Magnetic moments of Sm4V3B6 (R-3m)

The starting structure is that of Ce4Fe3B6 (R-3m), with Ce replaced by Sm, and Fe replaced by V.

Method
VASP relaxed the atoms and the lattice in PBE, with PBE PAW potentials (B, V_pv, Sm_3), a 520 eV cutoff, Gaussian smearing of 0.1 eV and 6×6×6 k-points along the computed cell's own vectors. The spins are collinear and spin–orbit coupling is left out, so no moment has an orbital part. An atom's moment is the part within a sphere round it, so the atoms' moments needn't add up to the cell's. In a test, a search of spin orders like the one below ended with antiparallel spins for three in four known antiferromagnets, and with parallel ones for seven in eight ferromagnets.

Computing times, on virtual CPUs of a shared Intel Xeon server
Method | k-points | Work | Runs | Total CPU time
PBE (VASP) | 6×6×6 | 1 cell of 13 atoms, relaxed | 7 | 10 h
A total includes any relaxation, mostly from another method's geometry, and further runs for band edges, spin states, other properties or references, whose cells and meshes can differ.

The 4f electrons of Sm are frozen in the core, as in Sm³⁺, so no computed moment includes theirs. By Hund's rules the free ion has 0.71 μB, from spin and orbit together, and a crystal's field can lower that. The PBE formation energy is against the pure elements, each relaxed by the same method, and has no fitted corrections. In a test on known compounds, such values lay typically 0.05 eV per atom from measured enthalpies, and over 0.18 in one case of ten. It doesn't show whether the crystal is stable against other compounds.

Structure
The crystal is trigonal, R-3m (No. 166, hexagonal axes), with a = 5.502 Å, c = 22.007 Å. These and the sites are of the conventional cell, and the computed one has 13 atoms.

Element | Site | Position | Spin moment in PBE, without the 4f electrons of Sm (μB)
B | 18g | 0, 0.3357, 1/2 | 0.00
V | 3a | 0, 0, 0 | 0.00
V | 6c | 0, 0, 0.1030 | 0.00
Sm | 6c | 0, 0, 0.2571 | 0.00
Sm | 6c | 0, 0, 0.4097 | 0.00

Results
Property | Method and value
Net spin moment of the 13-atom cell, without the 4f electrons of Sm | PBE gives 0.00 μB
Formation energy | PBE gives −0.338 eV/atom
Volume | PBE gives 14.80 Å³ per atom

In PBE the state given has no atom with a moment of 0.1 μB or more, and no gap or one of under 0.1 eV. Its spins started with sizes of 2.5 μB on V. The crystal was first relaxed from a start with parallel spins, and two other patterns of signs were then tried at that geometry. The first state is the one given. The nearest other had no atom with a moment of 0.1 μB or more, with a net moment of 0.00 μB for this cell, and lay within 1 meV per atom of V of it, above or below. So small a difference leaves the true order open. The relaxation kept the symmetry of the atoms and their starting spins. Any distortions of under 0.02 Å were then averaged out.